Relaxed structures from a DFT study of Sn on Ta's site in Ta3N5 (Cmcm)

They can include metastable forms and reference structures, such as a clean host or a free molecule. Learned potentials proposed many of the starting structures, and made any amorphous part.

A periodic cell (N100SnTa59, charge +3), relaxed in r2SCAN:
160
Lattice="5.8084 -5.1308 10.2984 5.8084 -5.1308 -10.2984 13.553 5.1308 0" pbc="T T T"
Ta 15.486 -1.378 -9.688
N 13.549 -1.968 -9.546
N 5.828 -4.635 -9.056
Ta 9.687 -3.12 -7.725
Ta 13.521 -3.132 -7.725
N 15.453 -2.451 -7.746
N 11.61 -2.42 -7.734
N 5.781 -4.93 -6.498
N 13.548 -4.652 -6.377
N 9.679 -4.648 -6.375
N 15.476 0.486 -6.39
N 17.386 -1.985 -5.954
N 21.345 -1.98 -5.961
Ta 19.361 -1.856 -6.003
N 9.689 -1.96 -5.925
N 13.546 -1.977 -5.919
Ta 9.709 -6.503 -5.774
Ta 11.621 -1.357 -5.774
Ta 15.463 -1.373 -5.785
Ta 7.787 -1.346 -5.786
N 5.811 -5.08 -5.257
Ta 9.696 -3.769 -4.536
Ta 13.541 -3.768 -4.537
Ta 17.382 -3.779 -4.514
Ta 15.472 1.359 -4.549
N 15.485 -3.168 -4.396
N 11.626 -3.144 -4.395
N 19.368 -3.078 -4.362
N 13.542 1.994 -4.39
Sn 5.807 -3.295 -4.291
N 3.775 -3.119 -4.327
N 7.836 -3.114 -4.325
N 9.702 -5.626 -3.935
N 13.546 -5.618 -3.93
N 7.775 -0.461 -3.942
N 11.631 -0.47 -3.938
N 15.485 -0.493 -3.944
N 11.628 -7.849 -2.575
Ta 9.702 -7.142 -2.577
Ta 13.565 -7.145 -2.586
N 13.564 -2.716 -2.579
N 17.41 -2.703 -2.569
N 21.324 -2.701 -2.566
Ta 11.654 -1.994 -2.588
Ta 15.481 -2.01 -2.587
N 11.606 2.411 -2.571
Ta 13.519 3.124 -2.581
N 9.737 -2.67 -2.546
Ta 3.748 -1.942 -2.513
Ta 7.873 -1.937 -2.514
N 15.43 2.449 -2.541
N 5.805 -2.47 -2.437
Ta 19.366 -2.169 -2.371
N 19.359 -0.478 -1.402
N 9.681 -5.613 -1.231
N 13.565 -5.611 -1.234
N 17.399 -5.622 -1.231
N 21.332 -5.617 -1.235
N 3.775 -0.451 -1.206
N 11.658 -0.479 -1.236
N 15.453 -0.486 -1.241
N 7.854 -0.45 -1.204
N 9.711 -8.298 -0.756
N 13.556 -8.275 -0.757
N 3.856 -3.164 -0.775
N 7.76 -3.162 -0.778
N 11.627 -3.153 -0.756
N 15.476 -3.161 -0.761
N 19.366 -3.221 -0.759
N 9.68 1.991 -0.757
Ta 11.644 -8.895 -0.654
Ta 5.809 -3.729 -0.667
N 13.538 1.978 -0.734
Ta 9.693 -3.756 -0.623
Ta 13.54 -3.763 -0.627
Ta 17.356 -3.796 -0.607
Ta 21.381 -3.792 -0.611
Ta 7.75 1.399 -0.605
Ta 11.613 1.367 -0.642
Ta 15.473 1.361 -0.641
Ta 9.647 -6.474 0.605
Ta 13.586 -6.478 0.602
Ta 17.431 -6.509 0.62
Ta 3.88 -1.359 0.624
Ta 7.753 -1.366 0.63
Ta 11.617 -1.397 0.595
Ta 15.491 -1.394 0.598
Ta 19.352 -1.373 0.646
Ta 13.553 3.749 0.613
N 11.618 -7.067 0.749
N 5.818 -1.994 0.712
N 17.43 -1.982 0.723
N 21.287 -1.967 0.722
N 15.494 -7.105 0.753
N 9.685 -1.983 0.752
N 13.557 -1.967 0.757
N 11.613 3.167 0.776
N 15.494 3.167 0.771
N 5.813 -4.657 1.155
N 17.41 -4.654 1.222
N 21.312 -4.65 1.217
N 9.671 -4.647 1.223
N 13.563 -4.643 1.22
N 3.917 0.484 1.23
N 7.698 0.481 1.228
N 11.525 0.456 1.201
N 15.569 0.457 1.202
Ta 11.619 -8.156 2.43
N 3.919 -2.449 2.54
N 19.358 -2.392 2.518
Ta 11.511 1.935 2.506
Ta 15.596 1.942 2.505
N 13.556 2.475 2.474
N 9.667 -7.566 2.551
N 13.561 -7.567 2.563
Ta 5.84 -3.135 2.557
Ta 9.688 -3.105 2.569
Ta 13.553 -3.103 2.567
Ta 17.416 -3.111 2.563
Ta 21.293 -3.114 2.555
N 7.751 -2.423 2.554
N 11.621 -2.427 2.569
N 15.496 -2.421 2.561
N 5.825 -4.653 3.903
N 9.685 -4.646 3.907
N 13.554 -4.64 3.908
N 17.432 -4.638 3.909
N 11.584 0.477 3.94
N 15.537 0.481 3.94
N 11.611 -7.148 4.349
N 5.821 -1.986 4.36
N 9.682 -1.97 4.376
N 13.558 -1.96 4.373
N 17.429 -1.97 4.366
N 21.28 -1.966 4.355
Ta 9.632 -6.48 4.511
Ta 7.753 -1.37 4.527
Ta 11.62 -1.379 4.522
Ta 15.49 -1.377 4.522
Ta 19.35 -1.366 4.536
Ta 5.827 -3.759 5.747
Ta 9.685 -3.753 5.761
Ta 17.427 -3.754 5.75
Ta 13.557 -3.749 5.762
Ta 15.54 1.354 5.781
N 3.887 -3.164 5.908
N 7.749 -3.155 5.901
N 11.62 -3.153 5.901
N 15.493 -3.143 5.899
N 9.646 -5.6 6.354
N 11.634 -0.481 6.382
N 15.476 -0.477 6.381
N 19.345 -0.475 6.367
N 9.681 -2.706 7.719
N 13.554 -2.701 7.72
Ta 11.62 -2.027 7.718
Ta 15.484 -2.025 7.717
N 19.359 -0.489 9.09
N 11.618 -3.16 9.532
Ta 9.681 -3.729 9.691

A periodic cell (N50SnTa29, charge +3), relaxed in HSE06:
80
Lattice="0 -10.2616 0 0 0 10.2984 -9.6807 -5.1308 0" pbc="T T T"
Ta -7.689 -11.659 0.621
Ta -3.876 -11.626 0.636
Ta -5.799 -6.498 0.639
Ta -1.985 -6.526 0.628
N -0.001 -7.108 0.733
Ta -9.676 -6.522 0.675
N -5.8 -12.252 0.781
N -7.747 -7.112 0.774
N -3.88 -7.121 0.775
N -1.937 -1.983 0.777
N -9.678 -14.911 1.195
N -7.689 -9.815 1.235
N -3.865 -9.789 1.24
N -5.819 -4.658 1.239
N -2.01 -4.682 1.236
Ta -0.01 -8.167 2.426
Ta -7.646 -8.324 2.533
Ta -2.052 -3.19 2.535
N -0.001 -2.596 2.472
N -7.752 -12.704 2.571
Ta -3.874 -8.273 2.587
N -5.783 -7.596 2.564
N -1.934 -7.564 2.562
Ta -5.831 -3.148 2.589
N -3.905 -2.466 2.576
N -0.026 -10.066 3.785
N -7.711 -9.779 3.962
N -3.866 -9.785 3.953
N -5.824 -4.658 3.955
N -1.944 -4.648 3.96
N -0.003 -7.159 4.337
N -7.71 -7.131 4.345
Ta -0.001 -1.844 4.318
N -5.808 -12.24 4.383
N -3.874 -7.108 4.375
N -1.973 -2 4.357
Ta -7.7 -11.625 4.535
Ta -3.885 -11.64 4.547
Ta -1.975 -6.49 4.535
Ta -5.793 -6.513 4.558
N -9.672 -15.328 5.016
Ta -7.7 -8.896 5.804
Ta -3.872 -8.906 5.775
Ta -5.802 -3.773 5.777
Ta -1.978 -3.761 5.803
N -5.808 -8.275 5.939
N -3.865 -3.148 5.936
Sn -9.678 -13.549 5.999
N -7.65 -13.355 5.986
N -9.673 -8.178 5.966
N -2.025 -8.228 5.99
N -3.855 -10.752 6.379
N -7.749 -10.727 6.381
N -5.819 -5.621 6.381
N -1.953 -5.595 6.378
Ta -3.853 -12.252 7.747
Ta -5.806 -7.126 7.75
N -5.757 -12.938 7.774
Ta -7.612 -12.214 7.794
N -7.73 -7.857 7.78
N -3.911 -7.806 7.782
Ta -2.046 -7.08 7.798
N -1.94 -2.717 7.772
N -9.679 -12.784 7.875
Ta -9.672 -7.31 7.969
N -9.678 -5.635 8.969
N -7.627 -10.727 9.112
N -3.862 -10.747 9.105
N -5.811 -5.617 9.102
N -2.03 -5.594 9.113
N -7.734 -13.415 9.55
Ta -0.002 -8.878 9.627
N -9.677 -8.337 9.592
N -5.789 -8.282 9.577
N -1.938 -8.287 9.553
N -3.886 -3.153 9.572
Ta -7.653 -8.893 9.715
Ta -3.869 -8.901 9.704
Ta -5.81 -3.776 9.703
Ta -2.028 -3.76 9.72

A periodic cell (N50SnTa29, charge +2, net moment 1 μB), relaxed in HSE06:
80
Lattice="0 -10.2616 0 0 0 10.2984 -9.6807 -5.1308 0" pbc="T T T"
Ta -7.717 -11.669 0.637
Ta -3.882 -11.634 0.638
Ta -5.792 -6.506 0.641
Ta -1.955 -6.536 0.642
N -0.001 -7.143 0.745
Ta -9.675 -6.533 0.668
N -5.811 -12.256 0.781
N -7.74 -7.115 0.766
N -3.87 -7.124 0.778
N -1.943 -1.985 0.769
N -7.721 -9.819 1.235
N -3.868 -9.793 1.242
N 0 -9.8 1.169
N -5.818 -4.662 1.24
N -1.977 -4.685 1.237
Ta -7.664 -8.315 2.538
Ta -0.011 -8.239 2.509
Ta -2.035 -3.18 2.539
N -0.001 -2.55 2.464
N -7.757 -12.699 2.575
Ta -3.869 -8.273 2.586
N -5.784 -7.599 2.559
N -1.929 -7.561 2.571
Ta -5.837 -3.145 2.589
N -3.903 -2.468 2.567
N -0.005 -10.008 3.742
N -7.72 -9.79 3.952
N -3.863 -9.787 3.954
N -5.822 -4.658 3.955
N -1.935 -4.657 3.951
N -7.708 -7.172 4.333
Ta -9.68 -6.851 4.314
N -1.973 -2.037 4.34
N -5.801 -12.235 4.38
N -0.003 -7.166 4.364
N -3.881 -7.103 4.374
Ta -7.706 -11.627 4.549
Ta -3.873 -11.646 4.544
Ta -1.972 -6.493 4.547
Ta -5.804 -6.515 4.554
N -0.003 -10.191 5.063
Ta -7.717 -8.878 5.786
Ta -3.872 -8.903 5.774
Ta -5.802 -3.771 5.777
Ta -1.959 -3.744 5.784
N -5.812 -8.277 5.938
N -3.859 -3.149 5.935
Sn -9.679 -13.603 6.007
N -7.638 -13.339 5.99
N -2.038 -8.206 5.994
N -9.674 -8.125 5.959
N -3.846 -10.753 6.377
N -7.765 -10.714 6.382
N -5.829 -5.623 6.379
N -1.937 -5.58 6.381
Ta -3.85 -12.255 7.747
N -5.755 -12.937 7.777
Ta -7.62 -12.213 7.788
N -7.729 -7.863 7.78
N -3.914 -7.804 7.787
Ta -5.81 -7.129 7.751
Ta -2.04 -7.079 7.79
N -1.941 -2.721 7.774
N -9.68 -12.785 7.864
Ta -9.673 -7.303 7.956
N -9.677 -5.63 8.942
N -7.631 -10.732 9.114
N -3.865 -10.748 9.105
N -5.808 -5.619 9.102
N -2.027 -5.6 9.117
N -7.735 -13.419 9.542
N -1.939 -8.291 9.546
Ta -0.003 -8.881 9.644
N -9.678 -8.338 9.585
N -5.79 -8.287 9.58
N -3.886 -3.158 9.575
Ta -7.659 -8.901 9.714
Ta -3.867 -8.901 9.705
Ta -5.813 -3.775 9.705
Ta -2.023 -3.768 9.72

A periodic cell (N50SnTa29, charge +1), relaxed in HSE06:
80
Lattice="0 -10.2616 0 0 0 10.2984 -9.6807 -5.1308 0" pbc="T T T"
Ta -7.699 -11.614 0.603
Ta -3.861 -11.63 0.605
N -0.001 -7.016 0.628
Ta -5.814 -6.502 0.608
Ta -1.978 -6.485 0.606
N -5.781 -12.239 0.734
N -3.902 -7.109 0.73
Ta 0.001 -1.401 0.655
N -7.751 -7.104 0.776
N -1.935 -1.97 0.777
N -7.725 -9.775 1.212
N -3.885 -9.778 1.209
N -0.004 -9.778 1.246
N -5.813 -4.647 1.208
N -1.966 -4.644 1.208
Ta -0.012 -8.168 2.341
N -7.72 -12.62 2.501
Ta -3.885 -8.256 2.542
N -1.97 -7.489 2.495
Ta -5.822 -3.123 2.541
Ta -7.741 -8.268 2.551
N -5.804 -7.575 2.562
Ta -1.964 -3.139 2.553
N -0.004 -2.456 2.573
N -3.884 -2.449 2.566
N -7.763 -9.816 3.927
N -3.861 -9.79 3.92
N -5.815 -4.656 3.921
N -1.909 -4.686 3.924
N -9.676 -14.01 4.119
N -0.005 -7.312 4.319
N -5.821 -12.253 4.374
N -7.722 -7.115 4.364
N -3.863 -7.126 4.369
N -1.957 -1.991 4.37
Ta -7.713 -11.694 4.524
Ta -3.871 -11.642 4.513
Ta -1.968 -6.562 4.521
Ta -5.807 -6.508 4.521
Ta -9.678 -6.868 4.689
Ta -7.652 -8.965 5.75
Ta -2.023 -3.832 5.747
Ta -3.842 -8.912 5.753
Ta -5.831 -3.781 5.754
N -9.672 -8.38 5.856
N -5.787 -8.293 5.905
N -3.884 -3.173 5.904
N -7.698 -13.381 5.977
N -1.976 -8.251 5.977
Sn -9.677 -14.101 6.134
N -9.679 -5.803 6.309
N -7.696 -10.767 6.362
N -3.843 -10.761 6.351
N -5.836 -5.628 6.357
N -1.99 -5.638 6.359
N -5.758 -12.937 7.739
Ta -3.835 -12.27 7.719
N -7.758 -7.876 7.711
N -3.908 -7.814 7.746
Ta -5.819 -7.141 7.721
N -1.908 -2.739 7.704
N -9.678 -12.884 7.838
Ta -7.649 -12.253 7.763
Ta -9.67 -7.164 7.791
Ta -2.004 -7.119 7.765
N -7.678 -10.713 9.059
N -3.846 -10.743 9.068
N -9.673 -5.6 9.066
N -5.816 -5.612 9.069
N -1.993 -5.58 9.058
N -7.719 -13.421 9.537
N -5.823 -8.274 9.535
N -1.955 -8.291 9.54
N -3.853 -3.142 9.534
Ta -0.003 -8.861 9.636
N -9.678 -8.264 9.583
Ta -7.733 -8.879 9.672
Ta -3.89 -8.889 9.669
Ta -5.794 -3.76 9.671
Ta -1.95 -3.748 9.673

A periodic cell (N50SnTa29, charge -1), relaxed in HSE06:
80
Lattice="0 -10.2616 0 0 0 10.2984 -9.6807 -5.1308 0" pbc="T T T"
Ta -7.747 -11.635 0.624
Ta -3.871 -11.633 0.616
Ta -9.678 -6.5 0.602
Ta -5.805 -6.503 0.617
Ta -1.927 -6.504 0.626
N -0.001 -7.103 0.75
N -5.81 -12.237 0.765
N -7.746 -7.103 0.762
N -3.874 -7.105 0.763
N -1.94 -1.971 0.763
N -7.744 -9.785 1.222
N -3.885 -9.781 1.218
N -0.006 -9.783 1.201
N -1.943 -4.652 1.223
N -5.806 -4.649 1.219
N -7.749 -12.698 2.568
Ta -7.756 -8.255 2.571
Ta -0.016 -8.277 2.583
Ta -3.887 -8.247 2.571
N -5.812 -7.566 2.562
N -1.942 -7.568 2.565
Ta -5.825 -3.116 2.576
Ta -1.953 -3.123 2.571
N -0.005 -2.463 2.56
N -3.88 -2.435 2.566
N -7.731 -9.78 3.928
N -3.876 -9.783 3.927
N 0 -9.816 3.868
N -5.804 -4.651 3.929
N -1.948 -4.649 3.927
N -5.806 -12.239 4.373
N -7.737 -7.115 4.364
N -3.88 -7.108 4.368
N -0.004 -7.062 4.361
N -1.946 -1.987 4.369
Ta -7.752 -11.638 4.532
Ta -3.869 -11.639 4.533
Ta -9.679 -6.511 4.49
Ta -5.809 -6.506 4.537
Ta -1.93 -6.505 4.535
Sn -9.679 -14.037 5.829
Ta -7.737 -8.896 5.758
Ta -3.862 -8.891 5.752
Ta -5.812 -3.758 5.758
Ta -1.935 -3.764 5.757
N -7.701 -13.385 5.924
N -9.675 -8.332 5.902
N -5.801 -8.267 5.915
N -1.974 -8.254 5.929
N -3.868 -3.139 5.913
N -7.703 -10.736 6.37
N -3.854 -10.741 6.365
N -9.674 -5.734 6.363
N -5.818 -5.609 6.367
N -1.975 -5.606 6.369
N -5.789 -12.944 7.732
Ta -7.71 -12.257 7.741
Ta -3.851 -12.272 7.719
N -7.733 -7.853 7.732
N -3.879 -7.819 7.74
Ta -9.668 -7.151 7.694
Ta -5.801 -7.142 7.721
Ta -1.943 -7.125 7.746
N -1.932 -2.715 7.729
N -9.676 -12.905 7.774
N -7.731 -10.735 9.086
N -3.866 -10.738 9.077
N -9.674 -5.613 9.071
N -5.803 -5.607 9.077
N -1.942 -5.603 9.087
N -7.731 -13.416 9.539
N -5.808 -8.276 9.542
N -1.941 -8.285 9.542
N -3.867 -3.146 9.54
N -9.678 -8.295 9.561
Ta -7.753 -8.88 9.682
Ta -3.879 -8.885 9.681
Ta 0 -8.883 9.663
Ta -5.804 -3.757 9.684
Ta -1.932 -3.75 9.684

A periodic cell (N50SnTa29, net moment 1 μB), relaxed in HSE06:
80
Lattice="0 -10.2616 0 0 0 10.2984 -9.6807 -5.1308 0" pbc="T T T"
Ta -7.731 -11.629 0.616
Ta -3.867 -11.627 0.612
Ta -9.677 -6.505 0.607
Ta -5.808 -6.5 0.613
Ta -1.941 -6.5 0.62
N 0 -7.103 0.745
N -5.803 -12.234 0.762
N -7.748 -7.103 0.765
N -3.878 -7.103 0.761
N -1.936 -1.972 0.766
N -7.745 -9.78 1.214
N -3.878 -9.779 1.218
N -0.003 -9.784 1.241
N -5.809 -4.647 1.216
N -1.937 -4.648 1.214
Ta -0.01 -8.233 2.549
N -7.743 -12.676 2.564
Ta -7.739 -8.264 2.563
Ta -3.883 -8.251 2.567
N -5.807 -7.577 2.561
N -1.942 -7.543 2.562
Ta -5.822 -3.121 2.57
Ta -1.96 -3.131 2.561
N -0.001 -2.454 2.561
N -3.878 -2.446 2.565
N -9.679 -14.992 3.781
N -7.756 -9.798 3.928
N -3.87 -9.787 3.927
N -5.808 -4.655 3.928
N -1.917 -4.665 3.927
N -5.805 -12.24 4.376
N -0.003 -7.169 4.396
N -7.729 -7.138 4.364
N -3.879 -7.11 4.37
N -1.949 -2.008 4.366
Ta -7.73 -11.649 4.534
Ta -3.864 -11.644 4.529
Ta -9.678 -6.61 4.506
Ta -5.811 -6.509 4.537
Ta -1.951 -6.517 4.533
Ta -7.726 -8.901 5.763
Ta -3.866 -8.902 5.753
Ta -5.809 -3.767 5.756
Ta -1.947 -3.771 5.759
Sn -9.68 -13.984 5.889
N -7.688 -13.392 5.939
N -9.675 -8.296 5.888
N -5.802 -8.276 5.917
N -1.988 -8.258 5.941
N -3.866 -3.149 5.915
N -9.676 -5.689 6.306
N -7.71 -10.74 6.367
N -3.855 -10.749 6.36
N -5.818 -5.617 6.363
N -1.975 -5.61 6.367
N -5.782 -12.938 7.737
Ta -7.689 -12.255 7.744
Ta -3.847 -12.268 7.719
N -7.747 -7.839 7.721
N -3.889 -7.813 7.745
Ta -9.671 -7.114 7.697
Ta -5.811 -7.139 7.722
Ta -1.968 -7.123 7.749
N -1.921 -2.7 7.718
N -9.679 -12.908 7.795
N -7.73 -10.73 9.081
N -3.864 -10.737 9.078
N -9.676 -5.589 9.071
N -5.806 -5.606 9.077
N -1.945 -5.598 9.082
N -7.727 -13.409 9.543
N -9.678 -8.259 9.539
N -5.816 -8.275 9.54
N -1.947 -8.277 9.547
N -3.86 -3.146 9.537
Ta -7.75 -8.877 9.675
Ta -3.884 -8.886 9.68
Ta -0.001 -8.859 9.66
Ta -5.799 -3.756 9.683
Ta -1.935 -3.745 9.677

A periodic cell (N50SnTa29, charge +3), relaxed in DD-RSH-CAM:
80
Lattice="0 -10.2616 0 0 0 10.2984 -9.6807 -5.1308 0" pbc="T T T"
Ta -7.687 -11.66 0.622
Ta -3.875 -11.627 0.638
Ta -5.799 -6.499 0.64
Ta -1.987 -6.526 0.63
N -0.001 -7.108 0.733
Ta -9.675 -6.521 0.681
N -5.8 -12.253 0.782
N -7.747 -7.114 0.776
N -3.881 -7.122 0.776
N -1.937 -1.984 0.779
N -9.678 -14.91 1.195
N -7.688 -9.817 1.234
N -3.865 -9.79 1.239
N -5.819 -4.659 1.238
N -2.011 -4.683 1.236
Ta -0.011 -8.165 2.424
Ta -7.646 -8.326 2.534
Ta -2.053 -3.192 2.535
N -0.002 -2.593 2.475
N -7.752 -12.705 2.571
Ta -3.875 -8.276 2.586
N -5.783 -7.599 2.563
N -1.935 -7.566 2.562
Ta -5.831 -3.151 2.589
N -3.905 -2.469 2.576
N -0.025 -10.068 3.781
N -7.709 -9.78 3.963
N -3.866 -9.786 3.953
N -5.824 -4.66 3.956
N -1.945 -4.649 3.96
N -0.003 -7.158 4.335
N -7.709 -7.133 4.345
Ta -0.001 -1.842 4.319
N -5.807 -12.241 4.381
N -3.874 -7.11 4.373
N -1.975 -2.002 4.357
Ta -7.698 -11.625 4.534
Ta -3.884 -11.641 4.546
Ta -1.977 -6.49 4.534
Ta -5.794 -6.514 4.558
N -9.672 -15.327 5.008
Ta -7.7 -8.895 5.805
Ta -3.873 -8.907 5.776
Ta -5.801 -3.773 5.777
Ta -1.978 -3.76 5.803
N -5.808 -8.274 5.941
N -3.864 -3.148 5.938
Sn -9.678 -13.549 5.997
N -7.646 -13.352 5.986
N -9.673 -8.175 5.967
N -2.028 -8.224 5.991
N -3.856 -10.751 6.379
N -7.748 -10.726 6.381
N -5.819 -5.621 6.381
N -1.955 -5.594 6.378
Ta -3.852 -12.249 7.747
Ta -5.806 -7.123 7.75
N -5.757 -12.936 7.775
Ta -7.61 -12.212 7.793
N -7.73 -7.855 7.781
N -3.911 -7.803 7.783
Ta -2.046 -7.078 7.797
N -1.94 -2.715 7.772
N -9.679 -12.784 7.874
Ta -9.672 -7.308 7.973
N -9.677 -5.634 8.972
N -7.627 -10.726 9.112
N -3.861 -10.746 9.107
N -5.811 -5.617 9.103
N -2.03 -5.594 9.113
N -7.734 -13.415 9.548
Ta -0.002 -8.879 9.626
N -9.677 -8.335 9.593
N -5.789 -8.281 9.577
N -1.938 -8.286 9.552
N -3.886 -3.152 9.572
Ta -7.651 -8.893 9.713
Ta -3.869 -8.901 9.703
Ta -5.811 -3.777 9.702
Ta -2.03 -3.761 9.719

A periodic cell (N50SnTa29, charge +2, net moment 1 μB), relaxed in DD-RSH-CAM:
80
Lattice="0 -10.2616 0 0 0 10.2984 -9.6807 -5.1308 0" pbc="T T T"
Ta -7.716 -11.67 0.637
Ta -3.882 -11.634 0.64
Ta -5.792 -6.507 0.642
Ta -1.955 -6.536 0.643
N -0.001 -7.144 0.745
Ta -9.675 -6.533 0.674
N -5.811 -12.257 0.782
N -7.74 -7.117 0.768
N -3.87 -7.125 0.778
N -1.943 -1.986 0.771
N -7.72 -9.82 1.235
N -3.868 -9.794 1.241
N -0.001 -9.799 1.169
N -5.818 -4.663 1.24
N -1.978 -4.686 1.237
Ta -7.663 -8.318 2.538
Ta -0.011 -8.238 2.507
Ta -2.037 -3.183 2.54
N -0.001 -2.549 2.466
N -7.757 -12.701 2.575
Ta -3.87 -8.276 2.586
N -5.784 -7.602 2.558
N -1.929 -7.562 2.571
Ta -5.837 -3.148 2.589
N -3.904 -2.47 2.567
N -0.005 -10.01 3.737
N -7.719 -9.792 3.952
N -3.863 -9.788 3.954
N -5.821 -4.66 3.956
N -1.935 -4.658 3.951
N -7.707 -7.174 4.332
Ta -9.679 -6.851 4.314
N -1.974 -2.038 4.34
N -5.801 -12.236 4.378
N -0.003 -7.166 4.363
N -3.881 -7.104 4.372
Ta -7.705 -11.627 4.548
Ta -3.873 -11.647 4.544
Ta -1.973 -6.493 4.546
Ta -5.804 -6.516 4.554
N -0.004 -10.19 5.056
Ta -7.717 -8.877 5.787
Ta -3.873 -8.904 5.774
Ta -5.801 -3.771 5.778
Ta -1.959 -3.743 5.785
N -5.812 -8.276 5.94
N -3.858 -3.148 5.937
Sn -9.679 -13.604 6.005
N -7.636 -13.336 5.991
N -2.04 -8.204 5.995
N -9.674 -8.123 5.961
N -3.846 -10.752 6.377
N -7.763 -10.713 6.381
N -5.829 -5.622 6.379
N -1.939 -5.579 6.381
Ta -3.85 -12.252 7.747
N -5.755 -12.935 7.778
Ta -7.619 -12.211 7.787
N -7.729 -7.861 7.781
N -3.914 -7.801 7.788
Ta -5.809 -7.126 7.751
Ta -2.04 -7.077 7.789
N -1.942 -2.718 7.774
N -9.68 -12.783 7.863
Ta -9.673 -7.301 7.958
N -9.677 -5.629 8.944
N -7.632 -10.732 9.114
N -3.864 -10.747 9.106
N -5.808 -5.618 9.103
N -2.027 -5.599 9.117
N -7.735 -13.419 9.54
N -1.939 -8.29 9.544
Ta -0.004 -8.882 9.642
N -9.678 -8.337 9.585
N -5.789 -8.287 9.579
N -3.887 -3.157 9.574
Ta -7.657 -8.902 9.713
Ta -3.867 -8.901 9.704
Ta -5.814 -3.776 9.704
Ta -2.025 -3.769 9.719

A periodic cell (N50SnTa29, charge +1), relaxed in DD-RSH-CAM:
80
Lattice="0 -10.2616 0 0 0 10.2984 -9.6807 -5.1308 0" pbc="T T T"
Ta -7.698 -11.614 0.605
Ta -3.861 -11.63 0.606
N -0.001 -7.017 0.63
Ta -5.814 -6.502 0.609
Ta -1.978 -6.486 0.608
N -5.781 -12.24 0.735
N -3.902 -7.11 0.731
Ta -9.68 -6.531 0.657
N -7.751 -7.105 0.777
N -1.935 -1.971 0.779
N -7.726 -9.776 1.212
N -3.886 -9.78 1.208
N -0.004 -9.777 1.244
N -5.813 -4.648 1.207
N -1.966 -4.645 1.208
Ta -0.012 -8.17 2.342
N -7.72 -12.623 2.5
Ta -3.886 -8.26 2.542
N -1.971 -7.491 2.494
Ta -5.822 -3.126 2.541
Ta -7.741 -8.271 2.551
N -5.804 -7.577 2.562
Ta -1.965 -3.141 2.553
N -3.884 -2.451 2.566
N -0.004 -2.458 2.574
N -7.762 -9.818 3.927
N -3.861 -9.792 3.92
N -5.814 -4.658 3.921
N -1.91 -4.687 3.924
N -9.675 -14.01 4.12
N -0.006 -7.312 4.32
N -5.821 -12.255 4.372
N -7.722 -7.116 4.362
N -3.863 -7.128 4.368
N -1.958 -1.992 4.368
Ta -7.712 -11.695 4.522
Ta -3.871 -11.643 4.512
Ta -1.968 -6.564 4.52
Ta -5.806 -6.509 4.521
Ta -9.678 -6.869 4.689
Ta -2.024 -3.833 5.748
Ta -7.651 -8.966 5.75
Ta -3.843 -8.913 5.754
Ta -5.83 -3.782 5.755
N -9.672 -8.378 5.857
N -5.788 -8.292 5.907
N -3.883 -3.172 5.905
N -7.694 -13.379 5.979
N -1.98 -8.249 5.979
Sn -9.677 -14.095 6.132
N -9.679 -5.801 6.307
N -7.696 -10.767 6.361
N -3.843 -10.761 6.351
N -5.836 -5.628 6.357
N -1.991 -5.637 6.359
N -5.757 -12.935 7.739
Ta -3.833 -12.267 7.719
N -7.759 -7.874 7.711
N -3.909 -7.812 7.747
Ta -5.82 -7.138 7.721
N -1.907 -2.737 7.703
N -9.679 -12.88 7.837
Ta -7.647 -12.251 7.763
Ta -9.669 -7.158 7.791
Ta -2.006 -7.117 7.765
N -7.678 -10.712 9.06
N -3.845 -10.742 9.069
N -9.673 -5.598 9.068
N -5.816 -5.611 9.07
N -1.993 -5.58 9.058
N -7.718 -13.42 9.535
N -5.824 -8.273 9.534
N -1.955 -8.29 9.539
N -3.852 -3.141 9.533
Ta -0.004 -8.859 9.633
N -9.678 -8.262 9.582
Ta -7.734 -8.879 9.671
Ta -3.892 -8.889 9.668
Ta -5.793 -3.76 9.669
Ta -1.95 -3.747 9.672

A periodic cell (N50SnTa29, charge -1), relaxed in DD-RSH-CAM:
80
Lattice="0 -10.2616 0 0 0 10.2984 -9.6807 -5.1308 0" pbc="T T T"
Ta -7.746 -11.635 0.625
Ta -3.871 -11.634 0.617
Ta -9.678 -6.5 0.603
Ta -5.804 -6.504 0.618
Ta -1.927 -6.505 0.627
N -5.81 -12.238 0.766
N -7.746 -7.104 0.764
N -3.874 -7.106 0.764
N -0.001 -7.104 0.75
N -1.94 -1.973 0.765
N -7.744 -9.786 1.222
N -3.885 -9.782 1.218
N -0.006 -9.783 1.2
N -1.942 -4.654 1.222
N -5.807 -4.65 1.218
N -7.749 -12.699 2.568
Ta -7.756 -8.258 2.571
Ta -0.016 -8.28 2.583
Ta -3.888 -8.25 2.571
N -5.812 -7.568 2.562
N -1.942 -7.57 2.565
Ta -5.825 -3.119 2.576
Ta -1.954 -3.126 2.572
N -0.005 -2.465 2.561
N -3.88 -2.437 2.566
N -7.732 -9.782 3.929
N -3.877 -9.784 3.927
N 0.001 -9.817 3.867
N -5.803 -4.652 3.929
N -1.947 -4.65 3.928
N -5.806 -12.24 4.372
N -7.737 -7.116 4.363
N -3.88 -7.109 4.366
N -0.004 -7.063 4.361
N -1.946 -1.988 4.368
Ta -7.752 -11.639 4.532
Ta -3.868 -11.639 4.532
Ta -9.679 -6.511 4.489
Ta -5.809 -6.506 4.536
Ta -1.931 -6.505 4.534
Sn -9.679 -14.034 5.828
Ta -7.737 -8.896 5.759
Ta -3.864 -8.892 5.752
Ta -5.811 -3.758 5.759
Ta -1.934 -3.763 5.758
N -7.698 -13.383 5.926
N -9.674 -8.33 5.903
N -5.801 -8.266 5.916
N -1.978 -8.251 5.931
N -3.867 -3.137 5.914
N -7.704 -10.735 6.369
N -3.854 -10.741 6.364
N -9.675 -5.734 6.361
N -5.818 -5.608 6.366
N -1.975 -5.605 6.369
N -5.788 -12.942 7.732
Ta -7.709 -12.254 7.741
Ta -3.85 -12.269 7.719
N -7.733 -7.851 7.733
N -3.88 -7.817 7.74
Ta -9.667 -7.147 7.694
Ta -5.802 -7.14 7.721
Ta -1.943 -7.123 7.746
N -1.931 -2.713 7.729
N -9.677 -12.904 7.772
N -7.731 -10.734 9.087
N -3.865 -10.737 9.078
N -9.674 -5.612 9.072
N -5.803 -5.606 9.078
N -1.942 -5.602 9.088
N -7.731 -13.415 9.537
N -5.808 -8.275 9.541
N -1.941 -8.284 9.54
N -3.866 -3.145 9.539
N -9.678 -8.294 9.561
Ta -7.754 -8.88 9.681
Ta -3.879 -8.885 9.679
Ta 0 -8.883 9.661
Ta -5.804 -3.757 9.683
Ta -1.932 -3.75 9.683
